Pb4Ta2O9 (P-3m1)

Pb4Ta2O9 was derived from Ba4Nb2O9 (P-3m1) by replacing Ba by Sr, then replacing Sr by Pb, then replacing Nb by Ta.

We optimised the atoms and lattice with plane-wave PBE in VASP, keeping the symmetry. We then ran the hybrid PBE0@PBE (GPAW) on the result. For comparison we relaxed it with the machine-learned potential MACE-MPA-0.

Computing times, on virtual CPUs of a shared server
Method | k-points | One run
PBE (VASP) | 6×6×4 | not given
SCAN (VASP) | 6×6×4 | not given
PBE0@PBE (GPAW) | 3×3×2 | 5.8 min on 6 CPUs
MACE-MPA-0 | n/a | under 1 s on 1 CPU
One run is the wall time to compute the 15-atom cell from scratch, at fixed geometry with those k-points, plus any analysis of its bands, orbitals and charges, which differs between methods.

A machine-learned potential finds that this structure, once disturbed, distorts and gains at least 64 meV per atom. The PBE0@PBE k-mesh misses a band edge, which was reached by a step of 0.44 eV along the PBE bands. Spin-orbit coupling is left out of the properties listed below, though the crystal holds Pb.

data_Pb4Ta2O9
_symmetry_space_group_name_H-M 'P-3m1'
_symmetry_Int_Tables_number 164
_cell_length_a 5.866
_cell_length_b 5.866
_cell_length_c 8.221
_cell_angle_alpha 90
_cell_angle_beta 90
_cell_angle_gamma 120
loop_
_atom_site_label
_atom_site_fract_x
_atom_site_fract_y
_atom_site_fract_z
O1 0.1691 0.3382 0.278
O2 0 0.5 0
Ta1 0.3333 0.6667 0.1726
Pb1 0 0 0.5
Pb2 0 0 0
Pb3 0.6667 0.3333 0.2331

Band gap (eV): PBE gives 2.34, PBE0@PBE gives 4.13
Formation energy (eV/atom): PBE gives −1.893, MACE-MPA-0 gives −2.042
Volume per atom (Å³): PBE gives 16.33, MACE-MPA-0 gives 16.37
Harmonic-mean electron mass (m_e): PBE gives 0.599

In PBE the gap is indirect; the valence edge is mainly O p and Pb s; the conduction edge is mainly Pb p.

At 0 K, MACE-MPA-0 finds it unstable, with imaginary vibration at the zone centre (down to 145i cm⁻¹).